Magnetic moments of Eu4SrBr10 (R-3m)

The starting structure is that of BaSr4Cl10 (R-3m), with Sr replaced by Eu, Cl replaced by Br, and Ba replaced by Sr.

VASP relaxed the atoms and the lattice in PBE+U, with PBE PAW potentials (Br, Sr_sv, Eu), a 520 eV cutoff, Gaussian smearing of 0.05 eV, U = 6 eV on Eu f and 5×5×5 k-points along the computed cell's own vectors. The spins are collinear and spin–orbit coupling is left out, so no moment has an orbital part. An atom's moment is the part within a sphere round it, so the atoms' moments needn't add up to the cell's. In a test, a search of spin orders like the one below ended with antiparallel spins for three in four known antiferromagnets, and with parallel ones for seven in eight ferromagnets.

Computing times, on virtual CPUs of a shared Intel Xeon server
Method | k-points | Work | Runs | Total CPU time
PBE+U (VASP) | 5×5×5 | 1 cell of 15 atoms, relaxed | 7 | 15 h
A total includes any relaxation, mostly from another method's geometry, and further runs for band edges, spin states, other properties or references, whose cells and meshes can differ.

The PBE+U formation energy is against the pure elements, each relaxed by the same method. It includes the fitted corrections of Wang et al. (2021) that the Materials Project uses: −0.534 eV for each Br. In a test on known compounds, such values lay typically 0.05 eV per atom from measured enthalpies, and over 0.18 in one case of ten. It doesn't show whether the crystal is stable against other compounds.

The crystal is trigonal (R-3m). Its 15-atom cell in fractional coordinates:
a, b, c = 5.257, 5.257, 21.692 Å; α, β, γ = 90°, 96.96°, 120°
Br 0.8995 0.9498 0.8493
Br 0.3 0.15 0.45
Br 0.0998 0.5499 0.6497
Br 0.7004 0.3502 0.0506
Br 0.5003 0.7501 0.2504
Br 0.2996 0.6498 0.9494
Br 0.7 0.85 0.55
Br 0.4997 0.2499 0.7496
Br 0.1005 0.0502 0.1507
Br 0.9002 0.4501 0.3503
Sr 0 0 0
Eu 0.8004 0.4002 0.2006
Eu 0.6001 0.8001 0.4002
Eu 0.3999 0.1999 0.5998
Eu 0.1996 0.5998 0.7994

Spin moments in μB, in the same order of atoms:
PBE+U: −0.02 −0.02 −0.02 −0.01 −0.02 −0.01 −0.02 −0.02 −0.02 −0.02 0.00 6.74 6.74 6.74 6.74

Net spin moment of the 15-atom cell: PBE+U gives 28.00 μB
Formation energy: PBE+U gives −2.451 eV/atom
Volume: PBE+U gives 34.28 Å³ per atom

In PBE+U the state given has parallel spins, and a gap at the computed k-points. Its spins started with sizes of 7 μB on Eu. The crystal was first relaxed from a start with parallel spins, and two other patterns of signs were then tried at that geometry. The first state is the one given. The nearest other had antiparallel spins that cancel, and lay within 1 meV per atom of Eu of it, above or below. So small a difference leaves the true order open. The relaxation kept the symmetry of the atoms and their starting spins. Any distortions of under 0.02 Å were then averaged out.